Relaxed structures: Hf4RuRh3

Films of Hf4RuRh3 with (100) faces were cut to different thicknesses. Each has the bulk's composition, and bare surfaces. Indices refer to the conventional cell of the ordered crystal (I4/mmm). On the cubic axes of the simpler crystal in which Ru and Rh aren't told apart, (100) is of the type {110}. The in-plane lattice was held at the bulk's, and all atoms relaxed.

Hf4RuRh3 (I4/mmm), relaxed in PBEsol:
{"group": "I4/mmm", "cell": {"a": 4.507, "c": 13.223}, "sites": [["Hf", "8g", 0, 0.5, 0.1246], ["Rh", "2b", 0, 0, 0.5], ["Rh", "4e", 0, 0, 0.2463], ["Ru", "2a", 0, 0, 0]]}

The (100) surface of Hf4RuRh3 (I4/mmm), 4.5 Å film, relaxed in r2SCAN:
16
Lattice="13.3528 0 0 0 4.5305 0 0 0 15.2536" pbc="T T F"
Hf 1.648 0 6.49
Hf 5.04 0 6.489
Hf 8.313 0 6.489
Hf 11.704 0 6.49
Rh 0 2.265 6.655
Rh 3.335 2.265 6.707
Ru 6.676 2.265 6.719
Rh 10.018 2.265 6.707
Ru 0 0 8.535
Rh 3.342 0 8.547
Rh 10.011 0 8.547
Rh 6.676 0 8.599
Hf 1.636 2.265 8.765
Hf 5.028 2.265 8.763
Hf 8.325 2.265 8.763
Hf 11.716 2.265 8.765

The (100) surface of Hf4RuRh3 (I4/mmm), 4.5 Å film, relaxed in PBEsol:
16
Lattice="13.2231 0 0 0 4.5072 0 0 0 15.2536" pbc="T T F"
Hf 1.634 0 6.487
Hf 4.989 0 6.488
Hf 8.234 0 6.488
Hf 11.589 0 6.487
Rh 0 2.254 6.662
Rh 3.3 2.254 6.715
Ru 6.612 2.254 6.73
Rh 9.923 2.254 6.715
Ru 0 0 8.523
Rh 3.311 0 8.539
Rh 9.912 0 8.539
Rh 6.612 0 8.592
Hf 1.623 2.254 8.765
Hf 4.978 2.254 8.766
Hf 8.246 2.254 8.766
Hf 11.601 2.254 8.765

The (100) surface of Hf4RuRh3 (I4/mmm), 6.8 Å film, relaxed in r2SCAN:
24
Lattice="13.3528 0 0 0 4.5305 0 0 0 17.5072" pbc="T T F"
Hf 1.659 0 6.441
Hf 5.048 0 6.423
Hf 8.305 0 6.423
Hf 11.694 0 6.441
Rh 0 2.265 6.661
Rh 3.327 2.265 6.673
Ru 6.676 2.265 6.664
Rh 10.026 2.265 6.673
Ru 0 0 8.754
Rh 3.288 0 8.754
Rh 6.676 0 8.754
Rh 10.065 0 8.754
Hf 1.657 2.265 8.754
Hf 5.023 2.265 8.754
Hf 8.33 2.265 8.754
Hf 11.696 2.265 8.754
Rh 0 2.265 10.846
Rh 3.327 2.265 10.834
Ru 6.676 2.265 10.843
Rh 10.026 2.265 10.834
Hf 1.659 0 11.066
Hf 5.048 0 11.084
Hf 8.305 0 11.084
Hf 11.694 0 11.066

The (100) surface of Hf4RuRh3 (I4/mmm), 6.8 Å film, relaxed in PBEsol:
24
Lattice="13.2231 0 0 0 4.5072 0 0 0 17.5072" pbc="T T F"
Hf 4.996 0 6.44
Hf 8.227 0 6.44
Hf 1.643 0 6.454
Hf 11.58 0 6.454
Rh 0 2.254 6.666
Rh 3.293 2.254 6.68
Ru 6.612 2.254 6.673
Rh 9.93 2.254 6.68
Ru 0 0 8.754
Rh 3.267 0 8.754
Rh 6.612 0 8.754
Rh 9.956 0 8.754
Hf 1.642 2.254 8.754
Hf 4.974 2.254 8.754
Hf 8.249 2.254 8.754
Hf 11.581 2.254 8.754
Rh 0 2.254 10.841
Rh 3.293 2.254 10.827
Ru 6.612 2.254 10.834
Rh 9.93 2.254 10.827
Hf 1.643 0 11.053
Hf 4.996 0 11.067
Hf 8.227 0 11.067
Hf 11.58 0 11.053

The (100) surface of Hf4RuRh3 (I4/mmm), 9.0 Å film, relaxed in r2SCAN:
32
Lattice="13.3528 0 0 0 4.5305 0 0 0 19.7608" pbc="T T F"
Hf 1.655 0 6.416
Hf 5.047 0 6.395
Hf 8.305 0 6.395
Hf 11.698 0 6.416
Rh 0 2.265 6.659
Rh 3.326 2.265 6.683
Ru 6.676 2.265 6.692
Rh 10.026 2.265 6.683
Ru 0 0 8.711
Rh 3.316 0 8.728
Rh 10.037 0 8.728
Hf 1.659 2.265 8.72
Hf 5.022 2.265 8.72
Hf 8.331 2.265 8.72
Hf 11.694 2.265 8.72
Rh 6.676 0 8.762
Hf 1.654 0 11.041
Hf 5.018 0 11.041
Hf 8.335 0 11.041
Hf 11.699 0 11.041
Rh 0 2.265 10.999
Rh 3.361 2.265 11.032
Rh 9.992 2.265 11.032
Ru 6.676 2.265 11.05
Ru 0 0 13.069
Rh 3.35 0 13.078
Rh 6.676 0 13.102
Rh 10.003 0 13.078
Hf 5.021 2.265 13.344
Hf 8.332 2.265 13.344
Hf 1.629 2.265 13.366
Hf 11.724 2.265 13.366

The (100) surface of Hf4RuRh3 (I4/mmm), 9.0 Å film, relaxed in PBEsol:
32
Lattice="13.2231 0 0 0 4.5072 0 0 0 19.7608" pbc="T T F"
Hf 1.639 0 6.434
Hf 4.995 0 6.42
Hf 8.228 0 6.42
Hf 11.584 0 6.434
Rh 0 2.254 6.67
Rh 3.293 2.254 6.695
Ru 6.612 2.254 6.706
Rh 9.931 2.254 6.695
Ru 0 0 8.714
Rh 3.291 0 8.729
Rh 9.933 0 8.729
Hf 1.643 2.254 8.729
Hf 4.974 2.254 8.731
Hf 8.25 2.254 8.731
Hf 11.58 2.254 8.729
Rh 6.612 0 8.763
Hf 1.638 0 11.03
Hf 4.969 0 11.032
Hf 8.254 0 11.032
Hf 11.585 0 11.03
Rh 0 2.254 10.998
Rh 3.321 2.254 11.032
Ru 6.612 2.254 11.047
Rh 9.902 2.254 11.032
Ru 0 0 13.055
Rh 3.319 0 13.066
Rh 6.612 0 13.091
Rh 9.904 0 13.066
Hf 1.617 2.254 13.341
Hf 4.973 2.254 13.327
Hf 8.251 2.254 13.327
Hf 11.607 2.254 13.341

The (100) surface of Hf4RuRh3 (I4/mmm), 11.3 Å film, relaxed in r2SCAN:
40
Lattice="13.3528 0 0 0 4.5305 0 0 0 22.0143" pbc="T T F"
Hf 1.655 0 6.402
Hf 5.05 0 6.384
Hf 8.302 0 6.384
Hf 11.698 0 6.402
Rh 0 2.265 6.659
Rh 3.322 2.265 6.669
Ru 6.676 2.265 6.685
Rh 10.03 2.265 6.669
Rh 3.291 0 8.737
Rh 10.062 0 8.737
Hf 1.66 2.265 8.702
Hf 5.019 2.265 8.703
Hf 8.333 2.265 8.703
Hf 11.693 2.265 8.702
Ru 0 0 8.753
Rh 6.676 0 8.789
Hf 1.658 0 11.007
Hf 5.019 0 11.007
Hf 8.334 0 11.007
Hf 11.695 0 11.007
Rh 0 2.265 11.007
Rh 3.356 2.265 11.007
Ru 6.676 2.265 11.007
Rh 9.996 2.265 11.007
Rh 6.676 0 13.225
Ru 0 0 13.261
Rh 3.291 0 13.277
Rh 10.062 0 13.277
Hf 1.66 2.265 13.313
Hf 5.019 2.265 13.312
Hf 8.333 2.265 13.312
Hf 11.693 2.265 13.313
Rh 3.322 2.265 15.345
Ru 6.676 2.265 15.33
Rh 10.03 2.265 15.345
Rh 0 2.265 15.355
Hf 1.655 0 15.612
Hf 5.05 0 15.63
Hf 8.302 0 15.63
Hf 11.698 0 15.612

The (100) surface of Hf4RuRh3 (I4/mmm), 11.3 Å film, relaxed in PBEsol:
40
Lattice="13.2231 0 0 0 4.5072 0 0 0 22.0143" pbc="T T F"
Hf 1.638 0 6.436
Hf 4.996 0 6.42
Hf 8.227 0 6.42
Hf 11.585 0 6.436
Rh 0 2.254 6.674
Rh 3.289 2.254 6.682
Ru 6.612 2.254 6.698
Rh 9.935 2.254 6.682
Rh 3.277 0 8.734
Rh 9.946 0 8.734
Hf 1.644 2.254 8.723
Hf 4.971 2.254 8.721
Hf 8.252 2.254 8.721
Hf 11.579 2.254 8.723
Ru 0 0 8.755
Rh 6.612 0 8.783
Hf 1.643 0 11.007
Hf 4.97 0 11.007
Hf 8.253 0 11.007
Hf 11.58 0 11.007
Rh 0 2.254 11.007
Rh 3.318 2.254 11.007
Ru 6.612 2.254 11.007
Rh 9.905 2.254 11.007
Rh 6.612 0 13.231
Ru 0 0 13.259
Rh 3.277 0 13.28
Rh 9.946 0 13.28
Hf 1.644 2.254 13.291
Hf 4.971 2.254 13.294
Hf 8.252 2.254 13.294
Hf 11.579 2.254 13.291
Rh 0 2.254 15.34
Rh 3.289 2.254 15.332
Ru 6.612 2.254 15.316
Rh 9.935 2.254 15.332
Hf 1.638 0 15.578
Hf 4.996 0 15.594
Hf 8.227 0 15.594
Hf 11.585 0 15.578
